Relaxed structures: Cu2SnS3

A uniaxial stress strained Cu2SnS3 along [001]. Positive strain is tensile. The atoms and the rest of the lattice relaxed, so that the only stress is the imposed one.

Cu2SnS3 (Cc), relaxed in N12 (VASP):
{"group": "Cc", "cell": {"a": 6.605, "b": 11.441, "c": 6.628, "beta": 109.61}, "sites": [["Cu", "4a", 0.0042, 0.2472, 0.4889], ["Cu", "4a", 0.4933, 0.4178, 0.4895], ["S", "4a", 0.3667, 0.0895, 0.1084], ["S", "4a", 0.3707, 0.259, 0.6239], ["S", "4a", 0.3975, 0.4156, 0.1238], ["Sn", "4a", 0.0149, 0.4078, 0.0061]]}

Cu2SnS3 (Cc), relaxed in HISS (our DFT code):
{"group": "Cc", "cell": {"a": 6.651, "b": 11.543, "c": 6.663, "beta": 109.37}, "sites": [["Cu", "4a", 0.0037, 0.2478, 0.4877], ["Cu", "4a", 0.4911, 0.4166, 0.4888], ["S", "4a", 0.3719, 0.0848, 0.116], ["S", "4a", 0.3725, 0.2545, 0.6208], ["S", "4a", 0.3911, 0.4155, 0.1204], ["Sn", "4a", 0.0168, 0.4086, 0.0071]]}

Cu2SnS3 (Cc), -1% uniaxial strain along [001], relaxed in PBEsol (our DFT code):
{"group": "Cc", "cell": {"a": 6.586, "b": 11.464, "c": 6.549, "beta": 109.16}, "sites": [["Cu", "4a", 0.0041, 0.2486, 0.4898], ["Cu", "4a", 0.495, 0.4187, 0.4905], ["S", "4a", 0.3616, 0.0922, 0.1026], ["S", "4a", 0.3672, 0.2632, 0.6251], ["S", "4a", 0.4041, 0.4152, 0.1252], ["Sn", "4a", 0.0152, 0.4067, 0.0075]]}

Cu2SnS3 (Cc), -1% uniaxial strain along [001], relaxed in r2SCAN (our DFT code):
{"group": "Cc", "cell": {"a": 6.633, "b": 11.554, "c": 6.597, "beta": 109.12}, "sites": [["Cu", "4a", 0.0037, 0.248, 0.4897], ["Cu", "4a", 0.4953, 0.4184, 0.4912], ["S", "4a", 0.3648, 0.0901, 0.1055], ["S", "4a", 0.3686, 0.2608, 0.6236], ["S", "4a", 0.3996, 0.4153, 0.1239], ["Sn", "4a", 0.0153, 0.4068, 0.0068]]}

Cu2SnS3 (Cc), -1% uniaxial strain along [001], relaxed in HISS (our DFT code):
{"group": "Cc", "cell": {"a": 6.643, "b": 11.595, "c": 6.596, "beta": 108.83}, "sites": [["Cu", "4a", 0.0043, 0.2479, 0.4889], ["Cu", "4a", 0.4919, 0.4166, 0.4905], ["S", "4a", 0.3716, 0.0844, 0.1144], ["S", "4a", 0.3717, 0.2545, 0.6203], ["S", "4a", 0.3907, 0.4154, 0.1196], ["Sn", "4a", 0.0169, 0.4083, 0.007]]}

Cu2SnS3 (Cc), -0.5% uniaxial strain along [001], relaxed in PBEsol (our DFT code):
{"group": "Cc", "cell": {"a": 6.589, "b": 11.438, "c": 6.582, "beta": 109.43}, "sites": [["Cu", "4a", 0.0039, 0.2484, 0.4894], ["Cu", "4a", 0.4946, 0.4187, 0.4899], ["S", "4a", 0.3618, 0.0925, 0.103], ["S", "4a", 0.3676, 0.2632, 0.6256], ["S", "4a", 0.4043, 0.4153, 0.1257], ["Sn", "4a", 0.015, 0.4069, 0.0071]]}

Cu2SnS3 (Cc), -0.5% uniaxial strain along [001], relaxed in r2SCAN (our DFT code):
{"group": "Cc", "cell": {"a": 6.637, "b": 11.529, "c": 6.631, "beta": 109.39}, "sites": [["Cu", "4a", 0.0035, 0.2478, 0.4893], ["Cu", "4a", 0.4949, 0.4183, 0.4906], ["S", "4a", 0.3649, 0.0903, 0.1059], ["S", "4a", 0.369, 0.2607, 0.624], ["S", "4a", 0.3998, 0.4154, 0.1244], ["Sn", "4a", 0.0151, 0.407, 0.0065]]}

Cu2SnS3 (Cc), -0.5% uniaxial strain along [001], relaxed in HISS (our DFT code):
{"group": "Cc", "cell": {"a": 6.648, "b": 11.57, "c": 6.629, "beta": 109.1}, "sites": [["Cu", "4a", 0.004, 0.2478, 0.4882], ["Cu", "4a", 0.4916, 0.4166, 0.4898], ["S", "4a", 0.3718, 0.0846, 0.1151], ["S", "4a", 0.372, 0.2545, 0.6205], ["S", "4a", 0.391, 0.4155, 0.1201], ["Sn", "4a", 0.0168, 0.4084, 0.0069]]}

Cu2SnS3 (Cc), +0.5% uniaxial strain along [001], relaxed in PBEsol (our DFT code):
{"group": "Cc", "cell": {"a": 6.596, "b": 11.389, "c": 6.649, "beta": 109.95}, "sites": [["Cu", "4a", 0.0061, 0.0815, 0.0113], ["Cu", "4a", 0.4965, 0.252, 0.0115], ["S", "4a", 0.0953, 0.0845, 0.3733], ["S", "4a", 0.1315, 0.2369, 0.8735], ["S", "4a", 0.1378, 0.407, 0.3962], ["Sn", "4a", 0.4856, 0.0928, 0.4935]]}

Cu2SnS3 (Cc), +0.5% uniaxial strain along [001], relaxed in r2SCAN (our DFT code):
{"group": "Cc", "cell": {"a": 6.645, "b": 11.48, "c": 6.697, "beta": 109.91}, "sites": [["Cu", "4a", 0.0058, 0.0817, 0.0106], ["Cu", "4a", 0.4969, 0.2525, 0.0116], ["S", "4a", 0.0998, 0.0844, 0.3746], ["S", "4a", 0.1301, 0.2393, 0.8752], ["S", "4a", 0.1347, 0.4093, 0.3932], ["Sn", "4a", 0.4854, 0.0928, 0.494]]}

Cu2SnS3 (Cc), +0.5% uniaxial strain along [001], relaxed in HISS (our DFT code):
{"group": "Cc", "cell": {"a": 6.655, "b": 11.52, "c": 6.695, "beta": 109.61}, "sites": [["Cu", "4a", 0.0091, 0.0834, 0.0119], ["Cu", "4a", 0.4967, 0.2524, 0.013], ["S", "4a", 0.1086, 0.0844, 0.3791], ["S", "4a", 0.1273, 0.2456, 0.8791], ["S", "4a", 0.1278, 0.415, 0.3833], ["Sn", "4a", 0.4833, 0.0912, 0.4929]]}

Cu2SnS3 (Cc), +1% uniaxial strain along [001], relaxed in PBEsol (our DFT code):
{"group": "Cc", "cell": {"a": 6.6, "b": 11.364, "c": 6.682, "beta": 110.21}, "sites": [["Cu", "4a", 0.0064, 0.0816, 0.0118], ["Cu", "4a", 0.4967, 0.2523, 0.0119], ["S", "4a", 0.0951, 0.0844, 0.3727], ["S", "4a", 0.1311, 0.237, 0.8731], ["S", "4a", 0.1377, 0.4068, 0.3958], ["Sn", "4a", 0.4858, 0.0927, 0.4939]]}

Cu2SnS3 (Cc), +1% uniaxial strain along [001], relaxed in N12 (VASP):
{"group": "Cc", "cell": {"a": 6.613, "b": 11.393, "c": 6.695, "beta": 110.14}, "sites": [["Cu", "4a", 0.0074, 0.082, 0.0112], ["Cu", "4a", 0.496, 0.2532, 0.0122], ["S", "4a", 0.1022, 0.0844, 0.3748], ["S", "4a", 0.1284, 0.241, 0.8753], ["S", "4a", 0.1331, 0.4101, 0.391], ["Sn", "4a", 0.4857, 0.092, 0.4948]]}

Cu2SnS3 (Cc), +1% uniaxial strain along [001], relaxed in r2SCAN (our DFT code):
{"group": "Cc", "cell": {"a": 6.649, "b": 11.456, "c": 6.731, "beta": 110.16}, "sites": [["Cu", "4a", 0.0061, 0.0817, 0.0112], ["Cu", "4a", 0.4971, 0.2527, 0.0121], ["S", "4a", 0.0997, 0.0844, 0.3741], ["S", "4a", 0.1297, 0.2394, 0.8748], ["S", "4a", 0.1346, 0.4091, 0.3928], ["Sn", "4a", 0.4857, 0.0926, 0.4943]]}

Cu2SnS3 (Cc), +1% uniaxial strain along [001], relaxed in HISS (our DFT code):
{"group": "Cc", "cell": {"a": 6.659, "b": 11.497, "c": 6.729, "beta": 109.86}, "sites": [["Cu", "4a", 0.0094, 0.0834, 0.0125], ["Cu", "4a", 0.497, 0.2526, 0.0138], ["S", "4a", 0.1083, 0.0844, 0.3786], ["S", "4a", 0.1271, 0.2456, 0.879], ["S", "4a", 0.1275, 0.4148, 0.3826], ["Sn", "4a", 0.4835, 0.091, 0.4929]]}

Cu2SnS3 (Cc), +1% uniaxial strain along [001], other dimensions held, relaxed in PBEsol (our DFT code):
{"group": "Cc", "cell": {"a": 6.6, "b": 11.413, "c": 6.682, "beta": 109.87}, "sites": [["Cu", "4a", 0.0064, 0.0815, 0.0116], ["Cu", "4a", 0.4966, 0.2524, 0.0119], ["S", "4a", 0.0954, 0.0844, 0.3729], ["S", "4a", 0.131, 0.2371, 0.8731], ["S", "4a", 0.1375, 0.4069, 0.3958], ["Sn", "4a", 0.4859, 0.0927, 0.4941]]}

Cu2SnS3 (Cc), +1% uniaxial strain along [001], other dimensions held, relaxed in r2SCAN (our DFT code):
{"group": "Cc", "cell": {"a": 6.649, "b": 11.504, "c": 6.731, "beta": 109.83}, "sites": [["Cu", "4a", 0.0061, 0.0818, 0.0111], ["Cu", "4a", 0.497, 0.2528, 0.0121], ["S", "4a", 0.0999, 0.0843, 0.3743], ["S", "4a", 0.1297, 0.2396, 0.8748], ["S", "4a", 0.1343, 0.4092, 0.3926], ["Sn", "4a", 0.4857, 0.0926, 0.4944]]}

Cu2SnS3 (Cc), +1% uniaxial strain along [001], other dimensions held, relaxed in HISS (our DFT code):
{"group": "Cc", "cell": {"a": 6.66, "b": 11.545, "c": 6.729, "beta": 109.56}, "sites": [["Cu", "4a", 0.0033, 0.2471, 0.4862], ["Cu", "4a", 0.4901, 0.4164, 0.4875], ["S", "4a", 0.3728, 0.085, 0.1178], ["S", "4a", 0.373, 0.2541, 0.621], ["S", "4a", 0.3914, 0.4157, 0.1211], ["Sn", "4a", 0.0166, 0.4091, 0.0071]]}
